Relaxed structures: BaAl2S4

In BaAl2S4, a fraction x of the Ba atoms was replaced by Sr. Every composition used one cell of 14 atoms with 2 of these sites, and the atoms and the lattice relaxed.

BaAl2S4 (Cccm), relaxed in PBEsol (GPAW):
{"group": "Cccm", "cell": {"a": 5.916, "b": 10.838, "c": 10.898}, "sites": [["Al", "8l", 0.0008, 0.2588, 0.5], ["Ba", "4a", 0, 0, 0.25], ["S", "8k", 0.25, 0.25, 0.3418], ["S", "8l", 0.2364, 0.0917, 0]]}

BaAl2S4 (Cccm), relaxed in OFR2 (VASP):
{"group": "Cccm", "cell": {"a": 5.901, "b": 10.834, "c": 10.883}, "sites": [["Al", "8l", 0.0006, 0.2586, 0.5], ["Ba", "4a", 0, 0, 0.25], ["S", "8k", 0.25, 0.25, 0.3423], ["S", "8l", 0.2371, 0.0922, 0]]}

BaAl2S4 (Cccm), relaxed in vdW-DF2 (SIESTA):
{"group": "Cccm", "cell": {"a": 6.13, "b": 11.161, "c": 11.244}, "sites": [["Al", "8l", 0.0011, 0.2618, 0.5], ["Ba", "4a", 0, 0, 0.25], ["S", "8k", 0.25, 0.25, 0.3441], ["S", "8l", 0.2343, 0.0939, 0]]}

BaSrAl4S8 (C222), relaxed in PBEsol (GPAW):
{"group": "C222", "cell": {"a": 5.919, "b": 10.584, "c": 10.693}, "sites": [["Al", "8l", 0.0009, 0.2602, 0.2585], ["Ba", "2a", 0, 0, 0], ["S", "4k", 0.25, 0.25, 0.0969], ["S", "4k", 0.25, 0.25, 0.4191], ["S", "8l", 0.2344, 0.0881, 0.742], ["Sr", "2d", 0, 0, 0.5]]}

BaSrAl4S8 (C222), relaxed in OFR2 (VASP):
{"group": "C222", "cell": {"a": 5.904, "b": 10.608, "c": 10.695}, "sites": [["Al", "8l", 0.0007, 0.2597, 0.2578], ["Ba", "2a", 0, 0, 0], ["S", "4k", 0.25, 0.25, 0.0968], ["S", "4k", 0.25, 0.25, 0.4175], ["S", "8l", 0.2354, 0.089, 0.7425], ["Sr", "2d", 0, 0, 0.5]]}

BaSrAl4S8 (C222), relaxed in vdW-DF2 (SIESTA):
{"group": "C222", "cell": {"a": 6.133, "b": 10.909, "c": 11.023}, "sites": [["Al", "8l", 0.0012, 0.2632, 0.258], ["Ba", "2a", 0, 0, 0], ["S", "4k", 0.25, 0.25, 0.0986], ["S", "4k", 0.25, 0.25, 0.416], ["S", "8l", 0.2323, 0.0907, 0.7419], ["Sr", "2d", 0, 0, 0.5]]}

SrAl2S4 (Cccm), relaxed in r2SCAN (VASP):
{"group": "Cccm", "cell": {"a": 5.927, "b": 10.557, "c": 10.591}, "sites": [["Al", "8l", 0.001, 0.2604, 0.5], ["S", "8k", 0.25, 0.25, 0.3388], ["S", "8l", 0.2341, 0.0892, 0], ["Sr", "4a", 0, 0, 0.25]]}

SrAl2S4 (Cccm), relaxed in PBEsol (GPAW):
{"group": "Cccm", "cell": {"a": 5.922, "b": 10.372, "c": 10.422}, "sites": [["Al", "8l", 0.0012, 0.2615, 0.5], ["S", "8k", 0.25, 0.25, 0.3347], ["S", "8l", 0.2327, 0.0851, 0], ["Sr", "4a", 0, 0, 0.25]]}

SrAl2S4 (Cccm), relaxed in OFR2 (VASP):
{"group": "Cccm", "cell": {"a": 5.909, "b": 10.409, "c": 10.453}, "sites": [["Al", "8l", 0.0011, 0.2609, 0.5], ["S", "8k", 0.25, 0.25, 0.3359], ["S", "8l", 0.2337, 0.0863, 0], ["Sr", "4a", 0, 0, 0.25]]}

SrAl2S4 (Cccm), relaxed in vdW-DF2 (SIESTA):
{"group": "Cccm", "cell": {"a": 6.136, "b": 10.69, "c": 10.751}, "sites": [["Al", "8l", 0.0015, 0.2645, 0.5], ["S", "8k", 0.25, 0.25, 0.3374], ["S", "8l", 0.2305, 0.0879, 0], ["Sr", "4a", 0, 0, 0.25]]}
